Relaxed structures: Sc2ZrIn

Films of Sc2ZrIn with (100) faces were cut to different thicknesses. Each has the bulk's composition, and bare surfaces. The in-plane lattice was held at the bulk's, and all atoms relaxed.

Sc2ZrIn (I-4m2), relaxed in PBEsol (GPAW):
{"group": "I-4m2", "cell": {"a": 4.326, "c": 9.291}, "sites": [["In", "2c", 0, 0.5, 0.25], ["Sc", "2a", 0, 0, 0], ["Sc", "2d", 0, 0.5, 0.75], ["Zr", "2b", 0, 0, 0.5]]}

The (100) surface of Sc2ZrIn (I-4m2), 4.3 Å film, relaxed in r2SCAN (VASP):
8
Lattice="9.6051 0 0 0 4.3588 0 0 0 15.1628" pbc="T T F"
Sc 7.315 0 6.368
Sc 4.536 2.179 6.441
Zr 0.214 2.179 6.712
In 2.343 0 6.862
In 7.145 2.179 8.301
Zr 5.016 0 8.451
Sc 9.339 0 8.722
Sc 2.512 2.179 8.795

The (100) surface of Sc2ZrIn (I-4m2), 4.3 Å film, relaxed in PBEsol (GPAW):
8
Lattice="9.2914 0 0 0 4.3257 0 0 0 15.1628" pbc="T T F"
Sc 7.076 0 6.407
Sc 4.415 2.163 6.417
Zr 0.189 2.163 6.73
In 2.258 0 6.806
Zr 4.834 0 8.432
In 6.903 2.163 8.357
Sc 9.061 0 8.746
Sc 2.43 2.163 8.756

The (100) surface of Sc2ZrIn (I-4m2), 6.5 Å film, relaxed in r2SCAN (VASP):
12
Lattice="9.6051 0 0 0 4.3588 0 0 0 17.3256" pbc="T T F"
Sc 7.26 0 6.44
Zr 0.149 2.179 6.545
Sc 4.661 2.179 6.531
In 2.33 0 6.603
Zr 4.962 0 8.663
Sc 9.434 0 8.663
Sc 2.392 2.179 8.663
In 7.239 2.179 8.663
In 2.33 0 10.723
Zr 0.149 2.179 10.781
Sc 4.661 2.179 10.794
Sc 7.26 0 10.886

The (100) surface of Sc2ZrIn (I-4m2), 6.5 Å film, relaxed in PBEsol (GPAW):
12
Lattice="9.2914 0 0 0 4.3257 0 0 0 17.3256" pbc="T T F"
Sc 7.026 0 6.445
In 2.264 0 6.61
Zr 0.122 2.163 6.595
Sc 4.529 2.163 6.559
Zr 4.796 0 8.663
Sc 9.124 0 8.663
Sc 2.309 2.163 8.663
In 6.993 2.163 8.663
In 2.264 0 10.715
Zr 0.122 2.163 10.731
Sc 4.529 2.163 10.767
Sc 7.026 0 10.881

The (100) surface of Sc2ZrIn (I-4m2), 8.7 Å film, relaxed in r2SCAN (VASP):
16
Lattice="9.6051 0 0 0 4.3588 0 0 0 19.4884" pbc="T T F"
Sc 4.635 2.179 6.448
Sc 7.29 0 6.459
In 2.324 0 6.589
Zr 0.155 2.179 6.572
Zr 4.845 0 8.563
In 7.221 2.179 8.565
Sc 9.557 0 8.712
Sc 2.394 2.179 8.69
Sc 7.196 0 10.798
Sc 4.755 2.179 10.777
In 2.418 0 10.923
Zr 0.043 2.179 10.926
Zr 4.958 0 12.916
In 7.126 2.179 12.899
Sc 9.437 0 13.04
Sc 2.488 2.179 13.029

The (100) surface of Sc2ZrIn (I-4m2), 8.7 Å film, relaxed in PBEsol (GPAW):
16
Lattice="9.2914 0 0 0 4.3257 0 0 0 19.4884" pbc="T T F"
Sc 7.056 0 6.495
Sc 4.508 2.163 6.469
In 2.251 0 6.59
Zr 0.124 2.163 6.611
Zr 4.683 0 8.573
In 6.984 2.163 8.591
Sc 9.249 0 8.724
Sc 2.312 2.163 8.672
Sc 6.958 0 10.817
Sc 4.603 2.163 10.765
In 2.338 0 10.897
Zr 0.037 2.163 10.915
Zr 4.77 0 12.877
In 6.896 2.163 12.898
Sc 9.153 0 13.02
Sc 2.41 2.163 12.993
